Relaxed structures: Sr4Mg3

The outermost plane of Mg on both faces of a (110) film of Sr4Mg3 was replaced by Al, Ca or Zn. The film has 21 atoms in its cell. They relaxed, at the in-plane lattice that an earlier step gave it.

A (110) film of Sr4Mg3, about 9 Å thick, relaxed in PBEsol:
21
Lattice="5.7165 0 0 -2.8582 16.3306 0 0 0 18.7422" pbc="T T F"
Sr 2.858 5.335 6.37
Sr 0 10.996 6.37
Sr 0 2.138 6.498
Sr 2.858 14.193 6.498
Mg 0 7.478 6.63
Mg 2.858 8.853 6.63
Mg 2.858 0 6.918
Mg 0 0 9.371
Sr 2.858 2.361 9.371
Sr 0 5.261 9.371
Mg 2.858 7.352 9.371
Mg 0 8.979 9.371
Sr 2.858 11.07 9.371
Sr 0 13.97 9.371
Mg 2.858 0 11.824
Mg 0 7.478 12.113
Mg 2.858 8.853 12.113
Sr 0 2.138 12.244
Sr 2.858 14.193 12.244
Sr 2.858 5.335 12.372
Sr 0 10.996 12.372

A (110) film of Sr4Mg3, about 9 Å thick, relaxed in r2SCAN:
21
Lattice="5.7165 0 0 -2.8582 16.3306 0 0 0 18.7422" pbc="T T F"
Sr 2.858 5.34 6.261
Sr 0 10.991 6.261
Sr 0 2.118 6.386
Sr 2.858 14.213 6.386
Mg 0 7.484 6.634
Mg 2.858 8.846 6.634
Mg 2.858 0 6.775
Mg 0 0 9.371
Sr 2.858 2.274 9.371
Sr 0 5.223 9.371
Mg 2.858 7.346 9.371
Mg 0 8.985 9.371
Sr 2.858 11.107 9.371
Sr 0 14.057 9.371
Mg 2.858 0 11.967
Mg 0 7.484 12.109
Mg 2.858 8.846 12.109
Sr 0 2.118 12.356
Sr 2.858 14.213 12.356
Sr 2.858 5.34 12.481
Sr 0 10.991 12.481

A (110) film of Sr4Mg3, about 9 Å thick, with Al for the outermost Mg, relaxed in PBEsol:
21
Lattice="5.7165 0 0 -2.8582 16.3306 0 0 0 19.0055" pbc="T T F"
Sr 2.858 5.631 6.466
Sr 0 10.7 6.466
Sr 0 2.167 6.597
Sr 2.858 14.163 6.597
Mg 2.858 0 6.995
Al 0 7.456 7.021
Al 2.858 8.875 7.021
Mg 0 0 9.503
Sr 2.858 2.318 9.503
Sr 0 5.22 9.503
Mg 2.858 7.408 9.503
Mg 0 8.922 9.503
Sr 2.858 11.111 9.503
Sr 0 14.013 9.503
Mg 2.858 0 12.011
Al 0 7.456 11.984
Al 2.858 8.875 11.984
Sr 0 2.167 12.409
Sr 2.858 14.163 12.409
Sr 2.858 5.631 12.54
Sr 0 10.7 12.54

A (110) film of Sr4Mg3, about 9 Å thick, with Al for the outermost Mg, relaxed in r2SCAN:
21
Lattice="5.7165 0 0 -2.8582 16.3306 0 0 0 19.0055" pbc="T T F"
Sr 2.858 5.637 6.384
Sr 0 10.694 6.384
Sr 0 2.155 6.503
Sr 2.858 14.176 6.503
Mg 2.858 0 6.892
Al 0 7.451 7.016
Al 2.858 8.879 7.016
Mg 0 0 9.503
Sr 2.858 2.262 9.503
Sr 0 5.193 9.503
Mg 2.858 7.417 9.503
Mg 0 8.913 9.503
Sr 2.858 11.138 9.503
Sr 0 14.069 9.503
Al 0 7.451 11.99
Al 2.858 8.879 11.99
Mg 2.858 0 12.114
Sr 0 2.155 12.503
Sr 2.858 14.176 12.503
Sr 2.858 5.637 12.622
Sr 0 10.694 12.622

A (110) film of Sr4Mg3, about 9 Å thick, with Ca for the outermost Mg, relaxed in PBEsol:
21
Lattice="5.7165 0 0 -2.8582 16.3306 0 0 0 19.0055" pbc="T T F"
Sr 0 1.941 6.361
Sr 2.858 4.834 6.43
Sr 0 11.497 6.43
Sr 2.858 14.39 6.361
Mg 2.858 0 6.628
Ca 0 7.189 7.453
Ca 2.858 9.142 7.453
Mg 0 0 9.503
Sr 2.858 1.902 9.503
Sr 0 4.274 9.503
Mg 2.858 6.512 9.503
Mg 0 9.819 9.503
Sr 2.858 12.057 9.503
Sr 0 14.428 9.503
Ca 0 7.189 11.552
Ca 2.858 9.142 11.552
Mg 2.858 0 12.377
Sr 0 1.941 12.644
Sr 2.858 4.834 12.575
Sr 0 11.497 12.575
Sr 2.858 14.39 12.644

A (110) film of Sr4Mg3, about 9 Å thick, with Ca for the outermost Mg, relaxed in r2SCAN:
21
Lattice="5.7165 0 0 -2.8582 16.3306 0 0 0 19.0055" pbc="T T F"
Sr 0 1.948 6.236
Sr 2.858 14.383 6.236
Sr 2.858 4.879 6.284
Sr 0 11.452 6.284
Mg 2.858 0 6.581
Ca 0 7.187 7.46
Ca 2.858 9.144 7.46
Mg 0 0 9.503
Sr 2.858 1.915 9.503
Sr 0 4.234 9.503
Mg 2.858 6.447 9.503
Mg 0 9.884 9.503
Sr 2.858 12.097 9.503
Sr 0 14.415 9.503
Ca 0 7.187 11.545
Ca 2.858 9.144 11.545
Mg 2.858 0 12.425
Sr 2.858 4.879 12.721
Sr 0 11.452 12.721
Sr 0 1.948 12.77
Sr 2.858 14.383 12.77

A (110) film of Sr4Mg3, about 9 Å thick, with Zn for the outermost Mg, relaxed in PBEsol:
21
Lattice="5.7165 0 0 -2.8582 16.3306 0 0 0 19.0055" pbc="T T F"
Sr 2.858 5.791 6.459
Sr 0 10.54 6.459
Sr 0 2.213 6.666
Sr 2.858 14.118 6.666
Zn 0 7.424 7.086
Zn 2.858 8.907 7.086
Mg 2.858 0 7.354
Mg 0 0 9.503
Sr 2.858 2.663 9.503
Sr 0 5.37 9.503
Mg 2.858 7.415 9.503
Mg 0 8.916 9.503
Sr 2.858 10.96 9.503
Sr 0 13.667 9.503
Mg 2.858 0 11.651
Zn 0 7.424 11.919
Zn 2.858 8.907 11.919
Sr 0 2.213 12.339
Sr 2.858 14.118 12.339
Sr 2.858 5.791 12.546
Sr 0 10.54 12.546

A (110) film of Sr4Mg3, about 9 Å thick, with Zn for the outermost Mg, relaxed in r2SCAN:
21
Lattice="5.7165 0 0 -2.8582 16.3306 0 0 0 19.0055" pbc="T T F"
Sr 2.858 5.817 6.374
Sr 0 10.513 6.374
Sr 0 2.204 6.539
Sr 2.858 14.126 6.539
Mg 2.858 0 7.119
Zn 0 7.404 7.087
Zn 2.858 8.926 7.087
Mg 0 0 9.503
Sr 2.858 2.492 9.503
Sr 0 5.304 9.503
Mg 2.858 7.428 9.503
Mg 0 8.903 9.503
Sr 2.858 11.026 9.503
Sr 0 13.839 9.503
Mg 2.858 0 11.887
Zn 0 7.404 11.918
Zn 2.858 8.926 11.918
Sr 0 2.204 12.466
Sr 2.858 14.126 12.466
Sr 2.858 5.817 12.631
Sr 0 10.513 12.631
